Computed properties of Sn3SSe5 (R3)

The starting structure is that of SnSe2 (P-3m1), with 1/6 of the Se replaced by S in one ordered arrangement.

PBE+D3(BJ): plane-wave DFT (GPAW), gave the structure
HSE06@PBE: hybrid DFT (GPAW), at the PBE+D3(BJ) geometry
PET-OMat-S+D3(BJ): machine-learned potential, relaxed for itself

Computing times, on virtual CPUs of a shared server
Method | k-points | One run
PBE+D3(BJ) (GPAW) | 5×5×5 | 4.4 min on 2 CPUs
GLLB-SC (GPAW) | 5×5×5 | 3.7 min on 2 CPUs
HSE06@PBE (GPAW) | 3×3×3 | 3.5 min on 2 CPUs
PET-OMat-S+D3(BJ) | n/a | under 1 s on 1 CPU
One run is the wall time to compute the 9-atom cell from scratch, at fixed geometry with those k-points, plus any analysis of its bands, orbitals and charges, which differs between methods.

The HSE06@PBE k-mesh misses a band edge, which was reached by a step of 0.34 eV along the PBE+D3(BJ) bands. The formation energy's elemental references include the S8 molecule.

data_Sn3SSe5
_symmetry_space_group_name_H-M 'R3'
_symmetry_Int_Tables_number 146
_cell_length_a 6.591
_cell_length_b 6.591
_cell_length_c 17.919
_cell_angle_alpha 90
_cell_angle_beta 90
_cell_angle_gamma 120
loop_
_atom_site_label
_atom_site_fract_x
_atom_site_fract_y
_atom_site_fract_z
S1 0 0 0.7483
Se1 0.3345 0.3323 0.2451
Se2 0 0 0.0903
Se3 0 0 0.4235
Sn1 0.3375 0.004 0.0009

Method | Band gap (eV) | Formation energy (eV/atom) | Volume per atom (Å³) | Bulk modulus (GPa)
PBE+D3(BJ) | 0.48 | −0.403 | 24.97 | n/a
HSE06@PBE | 1.09 | n/a | n/a | n/a
PET-OMat-S+D3(BJ) | n/a | −0.406 | 25.26 | 38

In PBE+D3(BJ) the gap is indirect; the valence edge is mainly Se p; the conduction edge is mainly Sn s and Se p.

The measured optical gap is 1.406 eV at 300 K (Lin et al., 2021; on samples of about this composition whose sites are disordered; an optical onset is not the band gap), while HSE06@PBE gives 1.09 eV.

At 0 K, PET-OMat-S+D3(BJ) finds no imaginary vibration in a supercell of 72 atoms.